Crystal record: CdAu2Sn (Pm)

CdAu2Sn was built from MgAu2Sn (Pm) by replacing Mg by Cd.

r2SCAN: meta-GGA DFT (our DFT code), gave the structure
PBEsol: plane-wave DFT (our DFT code), relaxed for itself

Computing times, on virtual CPUs of a shared AMD EPYC server
Method | k-points | One run
r2SCAN (our DFT code) | 11×9×7 | 2 min on 1 CPU
r2SCAN (VASP) | 11×9×7 | not given
PBEsol (our DFT code) | 11×9×7 | 76 s on 1 CPU
revTPSS (VASP) | 11×9×7 | not given
rMS-RPBEl (VASP) | 11×9×7 | not given
HSE06 (our DFT code) | 9×7×6 | 65 s on 4 CPUs
HSE12 (our DFT code) | 9×7×6 | 93 s on 4 CPUs
One run is the wall time to compute the 4-atom cell from scratch, at fixed geometry with those k-points, plus any analysis of its bands, orbitals and charges, which differs between methods.

The relaxed crystal lies within 0.1 Å of the higher symmetry Amm2. In a test of crystals so near a higher symmetry, about one in twenty had stopped over 1 meV per atom short of its minimum. The plasma energy is the unscreened one, from the bands' slopes on the Fermi surface, which was sampled on a fine grid of its own, and not on the k-mesh. It is not the plasmon's energy, which is shifted by transitions between bands. Among metals that have been measured, Drude fits to optical data mostly come within 10% of such values for simple and noble metals. They are up to about 40% lower for transition metals and their compounds, and lower still for strongly correlated ones. The mean over directions is a root mean square. Spin-orbit coupling can matter with Au: in tests on metals with 5d elements, it lowered the plasma energy by 5% typically and 17% at most. The product ρλ of resistivity and mean free path follows from the Fermi surface alone, which was sampled on a fine grid of its own, and not on the k-mesh. It assumes one mean free path λ for all electrons, and gives neither ρ nor λ by itself. The smaller it is, the less resistivity a thin film's or wire's surfaces add. As a guide to real films it is rough: among metals that have been measured, fits to resistivity against thickness match it for some, and are larger for most, at times tenfold. The mean over directions is a harmonic one. Spin-orbit coupling can matter with Au: in tests on W and Pt, it raised ρλ by 10 to 25%.

The crystal is monoclinic (Pm). Its primitive cell in POSCAR format:
CdAu2Sn
1.0
3.6528 0 -0.0752
0 4.2714 0
-1.6748 0 5.4075
Cd Sn Au
1 1 2
Direct
0.0028 0 0.9945
0.7076 0.5 0.4047
0.2672 0 0.53
0.4526 0.5 0.8905

Property | r2SCAN | PBEsol
Formation energy (eV/atom) | −0.148 | −0.173
Volume per atom (Å³) | 20.96 | 20.28
Drude plasma energy (mean over directions), in eV | 6.93 | 6.87
Resistivity times mean free path, ρλ (mean over directions), in 10⁻¹⁶ Ω m² | 11.7 | 11.6

It has no band gap in r2SCAN. It has none in HSE06 or HSE12 either.

At 0 K, PBEsol finds an imaginary vibration in a supercell of 96 atoms, which may only come from too few k-points.